Relaxed structures: VAsO5

Sheets with different numbers of (010) layers were taken from layered VAsO5, stacked as in the bulk. Indices refer to the conventional cell of the ordered crystal (Pmn21). Each sheet stands free in vacuum, and its atoms and in-plane lattice relaxed.

A sheet of VAsO5 (Pmn21), 1 layer, relaxed in PBE+D3(BJ) (VASP):
14
Lattice="3.71 0 0 0 10.0574 0 0 0 17.7563" pbc="T T F"
O 0 8.543 5.983
O 0 1.881 6.958
As 0 8.415 7.605
O 1.855 8.129 8.08
V 0 1.545 8.501
O 0 6.901 8.705
O 0 9.846 8.711
O 1.855 4.817 9.045
O 1.855 1.872 9.051
V 1.855 6.573 9.255
O 0 3.1 9.676
As 1.855 3.386 10.151
O 1.855 6.91 10.798
O 1.855 3.514 11.773

A sheet of VAsO5 (Pmn21), 2 layers, relaxed in PBE+D3(BJ) (VASP):
28
Lattice="3.66 0 0 0 10.5466 0 0 0 22.4467" pbc="T T F"
O 0 8.865 6.164
O 0 1.764 6.714
As 0 8.872 7.791
V 0 1.617 8.285
O 1.83 8.605 8.374
O 1.83 5.154 8.705
O 0 10.45 8.672
O 1.83 2.037 8.8
O 0 7.252 8.774
O 0 3.375 9.208
V 1.83 6.841 9.26
As 1.83 3.659 9.724
O 1.83 6.776 10.843
O 0 9.105 11.1
O 1.83 3.832 11.347
O 0 1.503 11.604
As 0 8.933 12.722
V 0 1.568 13.187
O 1.83 8.649 13.239
O 0 7.311 13.647
O 1.83 1.979 13.673
O 0 10.427 13.741
O 1.83 5.177 13.774
O 0 3.332 14.072
V 1.83 6.891 14.161
As 1.83 3.598 14.656
O 1.83 7.037 15.732
O 1.83 3.591 16.282
